Crystal record: ScNbO4 (F-43m)

ScNbO4 was derived from AlNbO4 (F-43m) by replacing Al by Sc.

How was it computed?
Structure relaxed by r2SCAN in our DFT code. Relaxed separately: the hybrid HSE06 (VASP), PBEsol (our DFT code) and the machine-learned potential SevenNet-0+D3(BJ).

Computing times, on virtual CPUs of a shared AMD EPYC server
Method | k-points | One run
r2SCAN (our DFT code) | 5×5×5 | 17 s on 1 CPU
PBEsol (our DFT code) | 5×5×5 | 14 s on 1 CPU
r2SCAN+D3(BJ)-ATM (our DFT code) | 5×5×5 | 12 s on 1 CPU
DD-r2SCANH (VASP) | 3×3×3 | not given
HSE06 (VASP) | 3×3×3 | not given
SevenNet-0+D3(BJ) | n/a | under 1 s on 1 CPU
One run is the wall time to compute the 6-atom cell from scratch, at fixed geometry with those k-points, plus any analysis of its bands, orbitals and charges, which differs between methods. One run of DD-r2SCANH (VASP) leaves out the run for its permittivity. Semilocal runs correct the energies, forces and stresses of HSE06 (VASP) for a coarse k-mesh, and a single run's time leaves them out.

The HSE06 k-mesh is coarse, which can put its gap about 0.05 eV off.

Where are the atoms?
Cubic, F-43m (No. 216), with a = 8.798 Å
O 16e (0.129, 0.129, 0.129)
Sc 4a (0, 0, 0)
Nb 4c (1/4, 1/4, 1/4)

Sc has 4 O at 1.97 Å; Nb has 4 O at 1.84 Å.

What does the calculation predict?
Property | r2SCAN | HSE06 | PBEsol | SevenNet-0+D3(BJ)
Band gap (eV) | 4.93 | 6.14 | 4.39 | n/a
Formation energy (eV/atom) | −3.134 | −3.145 | −2.955 | −2.789
Volume per atom (Å³) | 28.38 | 28.19 | 28.16 | 28.92
Mean static permittivity | 4.6 | n/a | 4.8 | n/a
Bulk modulus (GPa) | n/a | 80 | 77 | 72
Harmonic-mean electron mass (m_e) | 1.029 | 0.984 | 0.985 | n/a
Long-wavelength refractive index | 1.55 | n/a | 1.60 | n/a
Shear modulus (GPa) | n/a | 13 | 12 | 9
Debye temperature from elasticity (K) | n/a | 284 | 273 | 244

In r2SCAN the gap is direct; the valence edge is mainly O p; the conduction edge is mainly Nb d and Sc d. The hybrid DD-r2SCANH in the program VASP disagrees on the band gap, giving 8.78 eV.

What is known of its stability?
At 0 K, r2SCAN finds no imaginary vibration at the zone centre, though vdW-DF3-opt1 in the program Quantum ESPRESSO finds a vibration that is very soft or unstable.